Relaxed structures: KSbS2

In KSbS2, every S atom was replaced by O, Se or Te. Each began in the structure of KSbS2, and the atoms and the lattice relaxed within its symmetry.

KSbS2 (C2/c), relaxed in BEEF-vdW (VASP):
{"group": "C2/c", "cell": {"a": 8.877, "b": 9.503, "c": 7.025, "beta": 121.66}, "sites": [["K", "4e", 0, 0.1415, 0.75], ["S", "8f", 0.2036, 0.4222, 0.7212], ["Sb", "4e", 0, 0.4158, 0.25]]}

KSbO2 (C2/c), relaxed in r2SCAN (our DFT code):
{"group": "C2/c", "cell": {"a": 7.877, "b": 8.328, "c": 5.598, "beta": 124.8}, "sites": [["K", "4e", 0, 0.1346, 0.75], ["O", "8f", 0.1811, 0.4488, 0.719], ["Sb", "4e", 0, 0.4022, 0.25]]}

KSbO2 (C2/c), relaxed in BEEF-vdW (VASP):
{"group": "C2/c", "cell": {"a": 7.984, "b": 8.64, "c": 5.731, "beta": 124.78}, "sites": [["K", "4e", 0, 0.1371, 0.75], ["O", "8f", 0.1816, 0.4472, 0.7201], ["Sb", "4e", 0, 0.4072, 0.25]]}

KSbSe2 (C2/c), relaxed in PBEsol (our DFT code):
{"group": "C2/c", "cell": {"a": 8.928, "b": 9.341, "c": 7.182, "beta": 121.18}, "sites": [["K", "4e", 0, 0.1452, 0.75], ["Sb", "4e", 0, 0.4098, 0.25], ["Se", "8f", 0.2127, 0.4179, 0.7188]]}

KSbSe2 (C2/c), relaxed in BEEF-vdW (VASP):
{"group": "C2/c", "cell": {"a": 9.137, "b": 9.911, "c": 7.385, "beta": 121.33}, "sites": [["K", "4e", 0, 0.1436, 0.75], ["Sb", "4e", 0, 0.4193, 0.25], ["Se", "8f", 0.2103, 0.4167, 0.7195]]}

KSbTe2 (C2/c), relaxed in PBEsol (our DFT code):
{"group": "C2/c", "cell": {"a": 9.194, "b": 10.029, "c": 7.706, "beta": 120.38}, "sites": [["K", "4e", 0, 0.1537, 0.75], ["Sb", "4e", 0, 0.4155, 0.25], ["Te", "8f", 0.2243, 0.4126, 0.7141]]}

KSbTe2 (C2/c), relaxed in BEEF-vdW (VASP):
{"group": "C2/c", "cell": {"a": 9.588, "b": 10.574, "c": 7.943, "beta": 121.02}, "sites": [["K", "4e", 0, 0.1459, 0.75], ["Sb", "4e", 0, 0.4239, 0.25], ["Te", "8f", 0.2175, 0.4106, 0.7162]]}

KSbSe2 (C2/c), held on the lattice of KSbS2, relaxed in r2SCAN (our DFT code):
{"group": "C2/c", "cell": {"a": 8.86, "b": 9.201, "c": 6.904, "beta": 121.94}, "sites": [["K", "4e", 0, 0.1542, 0.75], ["Sb", "4e", 0, 0.3983, 0.25], ["Se", "8f", 0.2178, 0.4264, 0.7308]]}

KSbSe2 (C2/c), held on the lattice of KSbS2, relaxed in PBEsol (our DFT code):
{"group": "C2/c", "cell": {"a": 8.727, "b": 9.0, "c": 6.859, "beta": 121.71}, "sites": [["K", "4e", 0, 0.1556, 0.75], ["Sb", "4e", 0, 0.3952, 0.25], ["Se", "8f", 0.2215, 0.4245, 0.7295]]}

KSbSe2 (C2/c), held on the lattice of KSbS2, relaxed in BEEF-vdW (VASP):
{"group": "C2/c", "cell": {"a": 8.878, "b": 9.504, "c": 7.025, "beta": 121.67}, "sites": [["K", "4e", 0, 0.1546, 0.75], ["Sb", "4e", 0, 0.4042, 0.25], ["Se", "8f", 0.2196, 0.4233, 0.729]]}
